Relaxed structures: HfZrO4

Films of HfZrO4 with (001) faces were cut to different thicknesses. Each has the bulk's composition, and bare surfaces. The in-plane lattice was held at the bulk's, and all atoms relaxed.

The (001) surface of HfZrO4 (P-421m), 6.4 Å film, relaxed in r2SCAN:
12
Lattice="4.8526 0 0 0 4.8526 0 0 0 17.823" pbc="T T F"
O 1.39 1.036 6.438
O 3.462 3.817 6.438
Zr 0 2.426 6.862
Hf 2.426 0 7.751
O 3.869 1.443 8.214
O 0.983 3.409 8.214
O 1.443 0.983 9.609
O 3.409 3.869 9.609
Hf 0 2.426 10.072
Zr 2.426 0 10.961
O 3.817 1.39 11.385
O 1.036 3.462 11.385

The (001) surface of HfZrO4 (P-421m), 6.4 Å film, relaxed in PBEsol:
12
Lattice="4.8405 0 0 0 4.8405 0 0 0 17.823" pbc="T T F"
O 1.383 1.037 6.438
O 3.457 3.803 6.438
Zr 0 2.42 6.883
Hf 2.42 0 7.745
O 3.856 1.436 8.224
O 0.984 3.404 8.224
O 1.436 0.984 9.598
O 3.404 3.856 9.598
Hf 0 2.42 10.078
Zr 2.42 0 10.94
O 3.803 1.383 11.385
O 1.037 3.457 11.385

The (001) surface of HfZrO4 (P-421m), 12.9 Å film, relaxed in r2SCAN:
24
Lattice="4.8526 0 0 0 4.8526 0 0 0 24.2654" pbc="T T F"
O 1.405 1.021 6.461
O 3.448 3.831 6.461
Zr 0 2.426 6.745
Hf 2.426 0 7.844
O 3.895 1.469 8.148
O 0.958 3.384 8.148
O 1.47 0.957 9.64
O 3.383 3.896 9.64
Hf 0 2.426 9.855
Zr 2.426 0 11.176
O 3.906 1.48 11.358
O 0.947 3.373 11.358
O 1.48 0.947 12.908
O 3.373 3.906 12.908
Zr 0 2.426 13.09
Hf 2.426 0 14.41
O 3.896 1.47 14.626
O 0.957 3.383 14.626
O 1.469 0.958 16.117
O 3.384 3.895 16.117
Hf 0 2.426 16.422
Zr 2.426 0 17.521
O 3.831 1.405 17.804
O 1.021 3.448 17.804

The (001) surface of HfZrO4 (P-421m), 12.9 Å film, relaxed in PBEsol:
24
Lattice="4.8405 0 0 0 4.8405 0 0 0 24.2654" pbc="T T F"
O 1.4 1.02 6.475
O 3.441 3.82 6.475
Zr 0 2.42 6.775
Hf 2.42 0 7.853
O 3.884 1.463 8.17
O 0.957 3.377 8.17
O 1.465 0.955 9.647
O 3.375 3.886 9.647
Hf 0 2.42 9.874
Zr 2.42 0 11.173
O 3.894 1.474 11.369
O 0.946 3.367 11.369
O 1.474 0.946 12.896
O 3.367 3.894 12.896
Zr 0 2.42 13.092
Hf 2.42 0 14.392
O 3.886 1.465 14.619
O 0.955 3.375 14.619
O 1.463 0.957 16.096
O 3.377 3.884 16.096
Hf 0 2.42 16.412
Zr 2.42 0 17.491
O 3.82 1.4 17.79
O 1.02 3.441 17.79

The (001) surface of HfZrO4 (P-421m), 19.3 Å film, relaxed in r2SCAN:
36
Lattice="4.8526 0 0 0 4.8526 0 0 0 30.7079" pbc="T T F"
O 1.407 1.02 6.451
O 3.446 3.833 6.451
Zr 0 2.426 6.71
Hf 2.426 0 7.846
O 3.898 1.472 8.12
O 0.955 3.381 8.12
O 1.473 0.953 9.633
O 3.38 3.899 9.633
Hf 0 2.426 9.806
Zr 2.426 0 11.202
O 3.909 1.483 11.323
O 0.943 3.37 11.323
O 1.484 0.943 12.911
O 3.369 3.91 12.911
Zr 0 2.426 12.999
Hf 2.426 0 14.488
O 3.904 1.477 14.579
O 0.949 3.375 14.579
O 1.477 0.949 16.129
O 3.375 3.904 16.129
Hf 0 2.426 16.22
Zr 2.426 0 17.709
O 3.91 1.484 17.797
O 0.943 3.369 17.797
O 1.483 0.943 19.385
O 3.37 3.909 19.385
Zr 0 2.426 19.506
Hf 2.426 0 20.902
O 3.899 1.473 21.075
O 0.953 3.38 21.075
O 1.472 0.955 22.588
O 3.381 3.898 22.588
Hf 0 2.426 22.862
Zr 2.426 0 23.998
O 3.833 1.407 24.257
O 1.02 3.446 24.257

The (001) surface of HfZrO4 (P-421m), 19.3 Å film, relaxed in PBEsol:
36
Lattice="4.8405 0 0 0 4.8405 0 0 0 30.7079" pbc="T T F"
O 1.402 1.018 6.48
O 3.439 3.822 6.48
Zr 0 2.42 6.752
Hf 2.42 0 7.87
O 3.887 1.467 8.154
O 0.953 3.374 8.154
O 1.469 0.951 9.655
O 3.371 3.889 9.655
Hf 0 2.42 9.837
Zr 2.42 0 11.215
O 3.898 1.478 11.347
O 0.943 3.363 11.347
O 1.479 0.941 12.916
O 3.362 3.899 12.916
Zr 0 2.42 13.013
Hf 2.42 0 14.485
O 3.894 1.474 14.583
O 0.947 3.367 14.583
O 1.474 0.947 16.125
O 3.367 3.894 16.125
Hf 0 2.42 16.223
Zr 2.42 0 17.695
O 3.899 1.479 17.792
O 0.941 3.362 17.792
O 1.478 0.943 19.361
O 3.363 3.898 19.361
Zr 0 2.42 19.493
Hf 2.42 0 20.871
O 3.889 1.469 21.053
O 0.951 3.371 21.053
O 1.467 0.953 22.554
O 3.374 3.887 22.554
Hf 0 2.42 22.838
Zr 2.42 0 23.956
O 3.822 1.402 24.228
O 1.018 3.439 24.228
